Relaxed structures: MoNbTe4

In MoNbTe4, one Mo atom in 4 was replaced by Al, V or W. All runs used one cell of 24 atoms, in which the atoms and the lattice relaxed.

Al substituting for Mo in MoNbTe4 (P-6m2), 1 in 4, relaxed in rev-vdW-DF2 (VASP):
{"group": "P-6m2", "cell": {"a": 7.312, "c": 13.662}, "sites": [["Al", "1a", 0, 0, 0], ["Mo", "3j", 0.5008, 0.0017, 0], ["Nb", "1d", "1/3", "2/3", 0.5], ["Nb", "3k", 0.3485, 0.1742, 0.5], ["Te", "2g", 0, 0, 0.3715], ["Te", "2h", "1/3", "2/3", 0.1284], ["Te", "6n", 0.0016, 0.5008, 0.3632], ["Te", "6n", 0.3407, 0.1703, 0.131]]}

V substituting for Mo in MoNbTe4 (P-6m2), 1 in 4, relaxed in rev-vdW-DF2 (VASP):
{"group": "P-6m2", "cell": {"a": 7.225, "c": 13.7}, "sites": [["Mo", "3j", 0.0014, 0.5007, 0], ["Nb", "1d", "1/3", "2/3", 0.5], ["Nb", "3k", 0.3454, 0.1727, 0.5], ["Te", "2g", 0, 0, 0.3691], ["Te", "2h", "1/3", "2/3", 0.1299], ["Te", "6n", 0.0006, 0.5003, 0.3627], ["Te", "6n", 0.3287, 0.1643, 0.1279], ["V", "1a", 0, 0, 0]]}

W substituting for Mo in MoNbTe4 (P-6m2), 1 in 4, relaxed in rev-vdW-DF2 (VASP) (doubtful):
{"group": "P-6m2", "cell": {"a": 7.21, "c": 13.82}, "sites": [["Mo", "3j", 0.0009, 0.5005, 0], ["Nb", "1d", "1/3", "2/3", 0.5], ["Nb", "3k", 0.3239, 0.162, 0.5], ["Te", "2g", 0, 0, 0.3616], ["Te", "2h", "1/3", "2/3", 0.1297], ["Te", "6n", 0.3338, 0.1669, 0.1293], ["Te", "6n", 0.5003, 0.0006, 0.3665], ["W", "1a", 0, 0, 0]]}
